Relaxed structures: CdZn2STe2

In CdZn2STe2, a fraction x of the Cd atoms was replaced by Hg. Every composition used one cell of 12 atoms with 2 of these sites, and the atoms and the lattice relaxed.

CdZn2STe2 (I-4m2), relaxed in vdW-DF3-opt2 (Quantum ESPRESSO):
{"group": "I-4m2", "cell": {"a": 4.251, "c": 18.146}, "sites": [["Cd", "2a", 0, 0, 0], ["S", "2d", 0, 0.5, 0.75], ["Te", "4f", 0, 0.5, 0.0998], ["Zn", "4e", 0, 0, 0.3153]]}

CdZn2STe2 (I-4m2), relaxed in LDA (CP2K):
{"group": "I-4m2", "cell": {"a": 4.185, "c": 17.844}, "sites": [["Cd", "2a", 0, 0, 0], ["S", "2c", 0, 0.5, 0.25], ["Te", "4f", 0, 0.5, 0.5999], ["Zn", "4e", 0, 0, 0.3151]]}

CdHgZn4S2Te4 (C222), relaxed in PBEsol (our DFT code):
{"group": "C222", "cell": {"a": 5.966, "b": 17.978, "c": 5.966}, "sites": [["Cd", "2c", 0, 0.5, 0.5], ["Hg", "2a", 0, 0, 0], ["S", "4k", 0.25, 0.25, 0.25], ["Te", "8l", 0.249, 0.4002, 0.7489], ["Zn", "4g", 0, 0.3153, 0], ["Zn", "4h", 0, 0.1847, 0.5]]}

CdHgZn4S2Te4 (C222), relaxed in r2SCAN (our DFT code):
{"group": "C222", "cell": {"a": 6.012, "b": 18.143, "c": 6.012}, "sites": [["Cd", "2c", 0, 0.5, 0.5], ["Hg", "2a", 0, 0, 0], ["S", "4k", 0.25, 0.25, 0.25], ["Te", "8l", 0.249, 0.3999, 0.749], ["Zn", "4g", 0, 0.3153, 0], ["Zn", "4h", 0, 0.1847, 0.5]]}

CdHgZn4S2Te4 (C222), relaxed in vdW-DF3-opt2 (Quantum ESPRESSO):
{"group": "C222", "cell": {"a": 6.015, "b": 18.181, "c": 6.015}, "sites": [["Cd", "2c", 0, 0.5, 0.5], ["Hg", "2a", 0, 0, 0], ["S", "4k", 0.25, 0.25, 0.2498], ["Te", "8l", 0.2486, 0.3998, 0.7485], ["Zn", "4g", 0, 0.3152, 0], ["Zn", "4h", 0, 0.1849, 0.5]]}

CdHgZn4S2Te4 (C222), relaxed in LDA (CP2K):
{"group": "C222", "cell": {"a": 5.923, "b": 17.858, "c": 5.923}, "sites": [["Cd", "2c", 0, 0.5, 0.5], ["Hg", "2a", 0, 0, 0], ["S", "4k", 0.25, 0.25, 0.2499], ["Te", "8l", 0.249, 0.3998, 0.749], ["Zn", "4g", 0, 0.315, 0], ["Zn", "4h", 0, 0.185, 0.5]]}

HgZn2STe2 (I-4m2), relaxed in HSE06 (our DFT code):
{"group": "I-4m2", "cell": {"a": 4.276, "c": 18.137}, "sites": [["Hg", "2a", 0, 0, 0], ["S", "2c", 0, 0.5, 0.25], ["Te", "4f", 0, 0.5, 0.5991], ["Zn", "4e", 0, 0, 0.3159]]}

HgZn2STe2 (I-4m2), relaxed in PBEsol (our DFT code):
{"group": "I-4m2", "cell": {"a": 4.225, "c": 17.957}, "sites": [["Hg", "2a", 0, 0, 0], ["S", "2c", 0, 0.5, 0.25], ["Te", "4f", 0, 0.5, 0.6], ["Zn", "4e", 0, 0, 0.3152]]}

HgZn2STe2 (I-4m2), relaxed in r2SCAN (our DFT code):
{"group": "I-4m2", "cell": {"a": 4.256, "c": 18.127}, "sites": [["Hg", "2a", 0, 0, 0], ["S", "2c", 0, 0.5, 0.25], ["Te", "4f", 0, 0.5, 0.6003], ["Zn", "4e", 0, 0, 0.3153]]}
